Computed properties of AgNi2Al (P3m1)

AgNi2Al was built from AgCu2Al (P3m1; itself made from Cu by substitution) by replacing Cu by Ni.

Method
Structure relaxed by PBE in the program GPAW. Also run on that structure: rSCAN (VASP). Relaxed separately: the machine-learned potential SevenNet-0.

Computing times, on virtual CPUs of a shared server
Method | k-points | One run
PBE (GPAW) | 16×16×5 | 2.9 min on 8 CPUs
rSCAN (VASP) | 16×16×5 | not given
SevenNet-0 | n/a | under 1 s on 1 CPU
One run is the wall time to compute the 4-atom cell from scratch, at fixed geometry with those k-points, plus any analysis of its bands, orbitals and charges, which differs between methods.

The density of states is a broadened average over interpolated bands, and can be 20% or more from the value at the Fermi level itself. The Fermi velocity is from interpolated bands, which at times puts it 10 to 20% too low. The spins were started parallel, and another order may lie lower.

Properties
Formation energy (eV/atom): PBE gives 0.017, SevenNet-0 gives −0.051
Spin moment per atom (μB): PBE gives 0.11, rSCAN gives 0.27
Volume per atom (Å³): PBE gives 13.64, SevenNet-0 gives 13.65
Bulk modulus (GPa): SevenNet-0 gives 137
Density of states at E_F (states/eV per atom): PBE gives 0.98, rSCAN gives 0.65
Mean Fermi velocity (10⁵ m/s): PBE gives 2.5, rSCAN gives 3.2

It has no band gap in PBE, and the states at the Fermi level are mainly Ni d. Local-orbital LDA in the program SIESTA disagrees on the volume per atom, giving 12.62 Å³.

Stability
At 0 K, SevenNet-0 finds no imaginary vibration in a supercell of 64 atoms.

Structure
data_AgNi2Al
_symmetry_space_group_name_H-M 'P3m1'
_symmetry_Int_Tables_number 156
_cell_length_a 2.744
_cell_length_b 2.744
_cell_length_c 8.369
_cell_angle_alpha 90
_cell_angle_beta 90
_cell_angle_gamma 120
loop_
_atom_site_label
_atom_site_fract_x
_atom_site_fract_y
_atom_site_fract_z
Al1 0 0 0.4734
Ni1 0 0 0.0212
Ni2 0.3333 0.6667 0.2509
Ag1 0.6667 0.3333 0.7545